Crystal record: Ca3La3Sn2 (Pmmm)

The starting structure is that of La3Pb (Pm-3m), with half of the La replaced by Ca and Pb replaced by Sn in one ordered arrangement.

We optimised the atoms and lattice with plane-wave PBEsol in GPAW, keeping the symmetry. We then ran SCAN (VASP) on the result. For comparison we relaxed it with the machine-learned potential PET-MAD-S 1.6.

Computing times, on virtual CPUs of a shared server
Method | k-points | One run
PBEsol (GPAW) | 8×8×4 | 21 min on 8 CPUs
SCAN (VASP) | 8×8×4 | not given
PET-MAD-S 1.6 | n/a | under 1 s on 1 CPU
One run is the wall time to compute the 8-atom cell from scratch, at fixed geometry with those k-points, plus any analysis of its bands, orbitals and charges, which differs between methods.

The density of states is a broadened average over interpolated bands, and can be 20% or more from the value at the Fermi level itself. The k-mesh alone can make changes of about 3% in the density of states, so its trend here is hardly resolved.

Property | Method and value
Formation energy (eV/atom) | PBEsol gives −0.438, PET-MAD-S 1.6 gives −0.477
Volume per atom (Å³) | PBEsol gives 30.66, PET-MAD-S 1.6 gives 31.82
Bulk modulus (GPa) | PET-MAD-S 1.6 gives 38
Density of states at E_F (states/eV per atom) | PBEsol gives 0.99, SCAN gives 0.89
Shear modulus (GPa) | PET-MAD-S 1.6 gives 18
Highest phonon at Γ (cm⁻¹) | PET-MAD-S 1.6 gives 200

It has no band gap in PBEsol.

At 0 K, local-orbital optB88-vdW in the program CP2K finds no imaginary vibration at the zone centre, though PET-MAD-S 1.6 finds it unstable, with imaginary vibration in a supercell of 32 atoms (down to 55i cm⁻¹).

data_Ca3La3Sn2
_symmetry_space_group_name_H-M 'Pmmm'
_symmetry_Int_Tables_number 47
_cell_length_a 4.906
_cell_length_b 4.964
_cell_length_c 10.071
_cell_angle_alpha 90
_cell_angle_beta 90
_cell_angle_gamma 90
loop_
_atom_site_label
_atom_site_fract_x
_atom_site_fract_y
_atom_site_fract_z
Ca1 0.5 0 0
Ca2 0 0.5 0
Ca3 0.5 0 0.5
Sn1 0 0 0.2499
La1 0.5 0.5 0.2584
La2 0 0.5 0.5